Relaxed structures: MgTaRu2

In MgTaRu2, every Ru atom was replaced by Co, Rh or Pt. Each began in the structure of MgTaRu2, and the atoms and the lattice relaxed within its symmetry.

MgTaRu2 (Fm-3m), relaxed in PBEsol (VASP):
{"group": "Fm-3m", "cell": {"a": 6.194}, "sites": [["Mg", "4a", 0, 0, 0], ["Ru", "8c", 0.25, 0.25, 0.25], ["Ta", "4b", 0, 0, 0.5]]}

MgTaRu2 (Fm-3m), relaxed in vdW-DF3-opt2 (Quantum ESPRESSO):
{"group": "Fm-3m", "cell": {"a": 6.221}, "sites": [["Mg", "4a", 0, 0, 0], ["Ru", "8c", 0.25, 0.25, 0.25], ["Ta", "4b", 0, 0, 0.5]]}

MgTaRu2 (Fm-3m), relaxed in HSE06 (VASP):
{"group": "Fm-3m", "cell": {"a": 6.199}, "sites": [["Mg", "4a", 0, 0, 0], ["Ru", "8c", 0.25, 0.25, 0.25], ["Ta", "4b", 0, 0, 0.5]]}

MgTaCo2 (Fm-3m), spin-polarized, relaxed in PBEsol (VASP):
{"group": "Fm-3m", "cell": {"a": 5.96}, "sites": [["Co", "8c", 0.25, 0.25, 0.25], ["Mg", "4a", 0, 0, 0], ["Ta", "4b", 0, 0, 0.5]]}

MgTaRh2 (Fm-3m), relaxed in PBEsol (VASP):
{"group": "Fm-3m", "cell": {"a": 6.221}, "sites": [["Mg", "4a", 0, 0, 0], ["Rh", "8c", 0.25, 0.25, 0.25], ["Ta", "4b", 0, 0, 0.5]]}

MgTaRh2 (Fm-3m), relaxed in HSE06 (VASP):
{"group": "Fm-3m", "cell": {"a": 6.224}, "sites": [["Mg", "4a", 0, 0, 0], ["Rh", "8c", 0.25, 0.25, 0.25], ["Ta", "4b", 0, 0, 0.5]]}

MgTaPt2 (Fm-3m), unstable to distortion according to a learned potential, relaxed in vdW-DF3-opt2 (Quantum ESPRESSO):
{"group": "Fm-3m", "cell": {"a": 6.395}, "sites": [["Mg", "4a", 0, 0, 0], ["Pt", "8c", 0.25, 0.25, 0.25], ["Ta", "4b", 0, 0, 0.5]]}

MgTaPt2 (Fm-3m), unstable to distortion according to a learned potential, relaxed in r2SCAN (VASP):
{"group": "Fm-3m", "cell": {"a": 6.392}, "sites": [["Mg", "4a", 0, 0, 0], ["Pt", "8c", 0.25, 0.25, 0.25], ["Ta", "4b", 0, 0, 0.5]]}

MgTaPt2 (Fm-3m), unstable to distortion according to a learned potential, relaxed in HSE06 (VASP):
{"group": "Fm-3m", "cell": {"a": 6.381}, "sites": [["Mg", "4a", 0, 0, 0], ["Pt", "8c", 0.25, 0.25, 0.25], ["Ta", "4b", 0, 0, 0.5]]}

MgTaCo2 (Fm-3m), held on the lattice of MgTaRu2, spin-polarized, relaxed in PBEsol (VASP):
{"group": "Fm-3m", "cell": {"a": 6.194}, "sites": [["Co", "8c", 0.25, 0.25, 0.25], ["Mg", "4a", 0, 0, 0], ["Ta", "4b", 0, 0, 0.5]]}

MgTaCo2 (Fm-3m), held on the lattice of MgTaRu2, spin-polarized, relaxed in r2SCAN (VASP):
{"group": "Fm-3m", "cell": {"a": 6.224}, "sites": [["Co", "8c", 0.25, 0.25, 0.25], ["Mg", "4a", 0, 0, 0], ["Ta", "4b", 0, 0, 0.5]]}

MgTaCo2 (Fm-3m), held on the lattice of MgTaRu2, spin-polarized, relaxed in HSE06 (VASP) (doubtful):
{"group": "Fm-3m", "cell": {"a": 6.199}, "sites": [["Co", "8c", 0.25, 0.25, 0.25], ["Mg", "4a", 0, 0, 0], ["Ta", "4b", 0, 0, 0.5]]}
